Crystal record: Rh10SnGe5 (Pm)

Rh10SnGe5 was built from Rh5Si3 (Pbam) by replacing 83.3% of the Si by Ge in an ordered pattern, then replacing Si by Sn.

The geometry is from r2SCAN (500 eV cutoff) under symmetry constraints. Values from the hybrid HSE06 and the machine-learned potential PET-OMAD-S follow a separate relaxation.

Computing times, on virtual CPUs of a shared AMD EPYC server
Method | k-points | One run
r2SCAN | 6×3×8 | 2.4 min on 2 CPUs
HSE06 | 6×3×8 | 3.2 min on 12 CPUs
PET-OMAD-S | n/a | under 1 s on 1 CPU
One run is the wall time to compute the 16-atom cell from scratch, at fixed geometry with those k-points, plus any analysis of its bands, orbitals and charges, which differs between methods.

HSE06 tends to make a metal's bands too wide and its moments too large, so a GGA is often nearer to measurement. The density of states is a broadened average over interpolated bands, and can be 20% or more from the value at the Fermi level itself.

The crystal is monoclinic (Pm). Its primitive cell in extended XYZ format, in Å:
16
Lattice="5.5349 -0.1401 0 -0.2673 10.44 0 0 0 3.9943" pbc="T T T"
Ge -0.089 5.247 0
Ge 2.641 10.363 0
Ge 0.42 8.848 1.997
Ge 3.169 6.671 1.997
Ge 2.081 3.463 1.997
Sn 4.852 1.423 1.997
Rh -0.127 10.303 0
Rh 2.501 5.212 0
Rh 0.673 2.953 0
Rh 4.503 7.354 0
Rh 3.355 2.339 0
Rh 1.797 8.094 0
Rh 0.752 6.416 1.997
Rh 4.385 4.149 1.997
Rh 3.543 9.193 1.997
Rh 1.882 0.953 1.997

Formation energy (eV/atom): r2SCAN gives −0.465, HSE06 gives −0.670, PET-OMAD-S gives −0.512
Volume per atom (Å³): r2SCAN gives 14.42, HSE06 gives 14.21, PET-OMAD-S gives 14.11
Bulk modulus (GPa): PET-OMAD-S gives 186
Density of states within 0.4 eV of E_F (states/eV per atom): r2SCAN gives 0.51, HSE06 gives 0.36

It has no band gap in r2SCAN, and the states at the Fermi level are mainly Rh d. It has none in HSE06 either.

At 0 K, PET-OMAD-S finds no imaginary vibration in a supercell of 64 atoms.